Relaxed structures: ScAl2Ga3As6

In ScAl2Ga3As6, one Al atom in 6 was replaced by Mg or Ti. All runs used one cell of 36 atoms, in which the atoms and the lattice relaxed.

ScAl2Ga3As6 (P31m), relaxed in PBEsol (GPAW):
{"group": "P31m", "cell": {"a": 7.064, "c": 6.626}, "sites": [["Al", "2b", "1/3", "2/3", 0.4989], ["As", "1a", 0, 0, 0.8889], ["As", "2b", "1/3", "2/3", 0.8724], ["As", "3c", 0, 0.3516, 0.3739], ["Ga", "3c", 0, 0.3385, 0.0015], ["Sc", "1a", 0, 0, 0.4922]]}

Mg substituting for Al in ScAl2Ga3As6 (P31m), 1 in 6, relaxed in PBEsol (GPAW):
{"group": "R3", "cell": {"a": 12.195, "c": 20.16}, "sites": [["Al", "3a", 0, 0, 0.5007], ["Al", "3a", 0, 0, 0.8331], ["Al", "9b", 0.0073, 0.338, 0.5012], ["As", "3a", 0, 0, 0.0394], ["As", "3a", 0, 0, 0.3771], ["As", "3a", 0, 0, 0.7095], ["As", "9b", 0.0006, 0.6694, 0.7034], ["As", "9b", 0.0043, 0.335, 0.7108], ["As", "9b", 0.2086, 0.4399, 0.8802], ["As", "9b", 0.2121, 0.4515, 0.2099], ["As", "9b", 0.218, 0.1105, 0.8733], ["Ga", "9b", 0.2178, 0.446, 0.3321], ["Ga", "9b", 0.2184, 0.1086, 0.9955], ["Ga", "9b", 0.2185, 0.4432, 0.0008], ["Mg", "3a", 0, 0, 0.1677], ["Sc", "9b", 0.0053, 0.6606, 0.8337]]}

Ti substituting for Al in ScAl2Ga3As6 (P31m), 1 in 6, spin-polarized, relaxed in PBEsol (GPAW):
{"group": "R3", "cell": {"a": 12.271, "c": 19.885}, "sites": [["Al", "3a", 0, 0, 0.1661], ["Al", "3a", 0, 0, 0.8338], ["Al", "9b", 0.0001, 0.3392, 0.4996], ["As", "3a", 0, 0, 0.0417], ["As", "3a", 0, 0, 0.3758], ["As", "3a", 0, 0, 0.7096], ["As", "9b", 0.0003, 0.335, 0.7086], ["As", "9b", 0.0011, 0.6668, 0.7036], ["As", "9b", 0.2093, 0.4503, 0.2105], ["As", "9b", 0.2156, 0.098, 0.8751], ["As", "9b", 0.2168, 0.1056, 0.2072], ["Ga", "9b", 0.2201, 0.445, 0.3355], ["Ga", "9b", 0.2201, 0.1071, 0.9992], ["Ga", "9b", 0.221, 0.1092, 0.3317], ["Sc", "9b", 0.0012, 0.6747, 0.5028], ["Ti", "3a", 0, 0, 0.5014]]}
